Relaxed structures: InP

In a sheet of InP, every In atom was replaced by Ga, Au or Tl. Each began in the structure of InP, and the atoms and the in-plane lattice relaxed within its symmetry.

A sheet of InP, relaxed in PBEsol (VASP):
4
Lattice="4.3285 0 0 0 4.3285 0 0 0 15.894" pbc="T T F"
P 0 2.164 6.4
In 0 0 7.947
In 2.164 2.164 7.947
P 2.164 0 9.494

A sheet of GaP, relaxed in PBEsol (VASP):
4
Lattice="3.9007 0 0 0 3.9007 0 0 0 15.9247" pbc="T T F"
P 0 1.95 6.476
Ga 0 0 7.962
Ga 1.95 1.95 7.962
P 1.95 0 9.449

A sheet of AuP, unstable to distortion according to a learned potential, relaxed in PBEsol (VASP):
4
Lattice="4.405 0 0 0 4.405 0 0 0 16.1942" pbc="T T F"
P 0 2.203 7.039
Au 0 0 8.097
Au 2.203 2.203 8.097
P 2.203 0 9.155

A sheet of TlP, unstable to distortion according to a learned potential, relaxed in PBEsol (VASP):
4
Lattice="4.7809 0 0 0 4.7809 0 0 0 16.2352" pbc="T T F"
P 0 2.39 6.836
Tl 0 0 8.118
Tl 2.39 2.39 8.118
P 2.39 0 9.399

A sheet of GaP, held on the lattice of InP, relaxed in PBEsol (VASP):
4
Lattice="4.3269 0 0 0 4.3269 0 0 0 15.894" pbc="T T F"
P 0 2.163 6.77
Ga 0 0 7.947
Ga 2.163 2.163 7.947
P 2.163 0 9.124
